Relaxed structures: In2AlBAs4

In In2AlBAs4, one B atom in 4 was replaced by Si, Ga or Ge. All runs used one cell of 32 atoms, in which the atoms and the lattice relaxed.

In2AlBAs4 (Amm2), relaxed in vdW-DF3-opt1 (Quantum ESPRESSO):
{"group": "Amm2", "cell": {"a": 3.986, "b": 7.992, "c": 11.566}, "sites": [["Al", "2b", 0.5, 0, 0.6251], ["As", "2a", 0, 0, 0.028], ["As", "2a", 0, 0, 0.5102], ["As", "4e", 0.5, 0.2268, 0.229], ["B", "2b", 0.5, 0, 0.1295], ["In", "4d", 0, 0.2472, 0.8746]]}

Si substituting for B in In2AlBAs4 (Amm2), 1 in 4, spin-polarized, relaxed in r2SCAN (VASP):
{"group": "Imm2", "cell": {"a": 8.019, "b": 16.291, "c": 11.523}, "sites": [["Al", "2a", 0, 0, 0.3761], ["Al", "2b", 0, 0.5, 0.3745], ["Al", "4d", 0, 0.2503, 0.3752], ["As", "4c", 0.2284, 0, 0.7679], ["As", "4c", 0.2427, 0.5, 0.7605], ["As", "4d", 0, 0.1221, 0.9699], ["As", "4d", 0, 0.1249, 0.4874], ["As", "4d", 0, 0.3555, 0.9794], ["As", "4d", 0, 0.3752, 0.4874], ["As", "8e", 0.2259, 0.2492, 0.7717], ["B", "2a", 0, 0, 0.8698], ["B", "4d", 0, 0.2417, 0.874], ["In", "8e", 0.2474, 0.1286, 0.1236], ["In", "8e", 0.2497, 0.1267, 0.6274], ["Si", "2b", 0, 0.5, 0.8858]]}

Si substituting for B in In2AlBAs4 (Amm2), 1 in 4, spin-polarized, relaxed in PBEsol (GPAW):
{"group": "Imm2", "cell": {"a": 8.014, "b": 16.222, "c": 11.459}, "sites": [["Al", "2a", 0, 0, 0.3753], ["Al", "2b", 0, 0.5, 0.3736], ["Al", "4d", 0, 0.2504, 0.3743], ["As", "4c", 0.2266, 0, 0.7683], ["As", "4c", 0.2428, 0.5, 0.7592], ["As", "4d", 0, 0.1223, 0.9688], ["As", "4d", 0, 0.125, 0.4882], ["As", "4d", 0, 0.3551, 0.9802], ["As", "4d", 0, 0.3752, 0.4882], ["As", "8e", 0.2243, 0.2495, 0.7722], ["B", "2a", 0, 0, 0.8701], ["B", "4d", 0, 0.2418, 0.8742], ["In", "8e", 0.2463, 0.1289, 0.123], ["In", "8e", 0.2497, 0.1268, 0.6278], ["Si", "2b", 0, 0.5, 0.8857]]}

Ga substituting for B in In2AlBAs4 (Amm2), 1 in 4, relaxed in r2SCAN (VASP):
{"group": "Imm2", "cell": {"a": 8.061, "b": 16.106, "c": 11.614}, "sites": [["Al", "2a", 0, 0, 0.3734], ["Al", "2b", 0, 0.5, 0.3753], ["Al", "4d", 0, 0.2494, 0.3755], ["As", "4c", 0.2283, 0, 0.769], ["As", "4c", 0.2479, 0, 0.2558], ["As", "4d", 0, 0.1242, 0.4889], ["As", "4d", 0, 0.1251, 0.969], ["As", "4d", 0, 0.359, 0.986], ["As", "4d", 0, 0.3747, 0.4882], ["As", "8e", 0.2254, 0.2515, 0.7733], ["B", "2a", 0, 0, 0.8676], ["B", "4d", 0, 0.2467, 0.8745], ["Ga", "2b", 0, 0.5, 0.8744], ["In", "8e", 0.2455, 0.1284, 0.1211], ["In", "8e", 0.2465, 0.128, 0.6294]]}

Ga substituting for B in In2AlBAs4 (Amm2), 1 in 4, relaxed in PBEsol (GPAW):
{"group": "Imm2", "cell": {"a": 8.056, "b": 16.039, "c": 11.552}, "sites": [["Al", "2a", 0, 0, 0.6258], ["Al", "2b", 0, 0.5, 0.6275], ["Al", "4d", 0, 0.2506, 0.6255], ["As", "4c", 0.2269, 0.5, 0.2307], ["As", "4c", 0.2484, 0.5, 0.7452], ["As", "4d", 0, 0.1253, 0.5109], ["As", "4d", 0, 0.1424, 0.0134], ["As", "4d", 0, 0.3753, 0.0322], ["As", "4d", 0, 0.3758, 0.5102], ["As", "8e", 0.2238, 0.2484, 0.2261], ["B", "2b", 0, 0.5, 0.1318], ["B", "4d", 0, 0.2537, 0.1252], ["Ga", "2a", 0, 0, 0.1239], ["In", "8e", 0.2444, 0.3712, 0.8795], ["In", "8e", 0.2468, 0.3718, 0.3704]]}

Ge substituting for B in In2AlBAs4 (Amm2), 1 in 4, relaxed in r2SCAN (VASP):
{"group": "Imm2", "cell": {"a": 8.046, "b": 16.274, "c": 11.582}, "sites": [["Al", "2a", 0, 0, 0.3743], ["Al", "2b", 0, 0.5, 0.3745], ["Al", "4d", 0, 0.2499, 0.3749], ["As", "4c", 0.2288, 0, 0.7673], ["As", "4c", 0.2491, 0, 0.2553], ["As", "4d", 0, 0.1229, 0.9681], ["As", "4d", 0, 0.1245, 0.4873], ["As", "4d", 0, 0.3507, 0.9871], ["As", "4d", 0, 0.3749, 0.4871], ["As", "8e", 0.2248, 0.2508, 0.773], ["B", "2a", 0, 0, 0.8679], ["B", "4d", 0, 0.243, 0.8753], ["Ge", "2b", 0, 0.5, 0.8838], ["In", "8e", 0.2459, 0.129, 0.1214], ["In", "8e", 0.2463, 0.1283, 0.6293]]}

Ge substituting for B in In2AlBAs4 (Amm2), 1 in 4, relaxed in PBEsol (GPAW):
{"group": "Imm2", "cell": {"a": 8.038, "b": 16.204, "c": 11.51}, "sites": [["Al", "2a", 0, 0, 0.3737], ["Al", "2b", 0, 0.5, 0.3737], ["Al", "4d", 0, 0.2501, 0.3739], ["As", "4c", 0.2271, 0, 0.7677], ["As", "4c", 0.2497, 0, 0.2544], ["As", "4d", 0, 0.1226, 0.9672], ["As", "4d", 0, 0.1247, 0.488], ["As", "4d", 0, 0.3506, 0.9872], ["As", "4d", 0, 0.3749, 0.488], ["As", "8e", 0.2233, 0.2508, 0.7734], ["B", "2a", 0, 0, 0.8684], ["B", "4d", 0, 0.2426, 0.8755], ["Ge", "2b", 0, 0.5, 0.8844], ["In", "8e", 0.245, 0.1294, 0.1211], ["In", "8e", 0.2466, 0.1283, 0.6295]]}

Ge substituting for B in In2AlBAs4 (Amm2), 1 in 4, relaxed in vdW-DF3-opt1 (Quantum ESPRESSO):
{"group": "Imm2", "cell": {"a": 8.06, "b": 16.267, "c": 11.589}, "sites": [["Al", "2a", 0, 0, 0.3738], ["Al", "2b", 0, 0.5, 0.3744], ["Al", "4d", 0, 0.25, 0.3746], ["As", "4c", 0.228, 0, 0.7678], ["As", "4c", 0.2489, 0, 0.2546], ["As", "4d", 0, 0.1226, 0.9671], ["As", "4d", 0, 0.1245, 0.4876], ["As", "4d", 0, 0.3503, 0.9872], ["As", "4d", 0, 0.3749, 0.4877], ["As", "8e", 0.2241, 0.2508, 0.7735], ["B", "2a", 0, 0, 0.8679], ["B", "4d", 0, 0.2426, 0.8753], ["Ge", "2b", 0, 0.5, 0.8839], ["In", "8e", 0.245, 0.1293, 0.1212], ["In", "8e", 0.2465, 0.1283, 0.6294]]}
